Hexagonal KNaAu4 from first principles

KNaAu4 was derived from KAu2 (P63/mmc) by replacing 50% of the K by Na in an ordered pattern.

We optimised the atoms and lattice with plane-wave PBE in VASP, keeping the symmetry. For comparison we relaxed it with the machine-learned potential PET-MAD-S 1.6.

Computing times, on virtual CPUs of a shared server
Method | k-points | One run
PBE (VASP) | 6×6×3 | not given
r2SCAN (Quantum ESPRESSO) | 6×6×3 | 3.1 min on 12 CPUs
PET-MAD-S 1.6 | n/a | under 1 s on 1 CPU
One run is the wall time to compute the 12-atom cell from scratch, at fixed geometry with those k-points, plus any analysis of its bands, orbitals and charges, which differs between methods.

The density of states is a broadened average over interpolated bands, and can be 20% or more from the value at the Fermi level itself.

Property | PBE | PET-MAD-S 1.6
Formation energy (eV/atom) | −0.317 | −0.329
Volume per atom (Å³) | 22.32 | 21.65
Bulk modulus (GPa) | n/a | 69
Density of states within 0.4 eV of E_F (states/eV per atom) | 0.24 | n/a

It has no band gap in PBE, and the states at the Fermi level are mainly Au d, Au p and Au s.

At 0 K, PET-MAD-S 1.6 finds no imaginary vibration in a supercell of 48 atoms. Its PBE energy of mixing from KAu2 and NaAu2 in the P63/mmc structure is +13 meV/atom.

The crystal is hexagonal (P63mc). Its primitive cell in extended XYZ format, in Å:
12
Lattice="5.6845 0 0 -2.8422 4.9229 0 0 0 9.5696" pbc="T T T"
Na 0 3.282 5.392
Na 2.842 1.641 0.607
K 2.842 1.641 4.183
K 0 3.282 8.968
Au 1.435 0.829 7.171
Au 1.407 4.094 2.387
Au -1.407 4.094 2.387
Au 2.842 3.266 7.171
Au 4.249 0.829 7.171
Au 0 1.657 2.387
Au 0 0 4.797
Au 0 0 0.012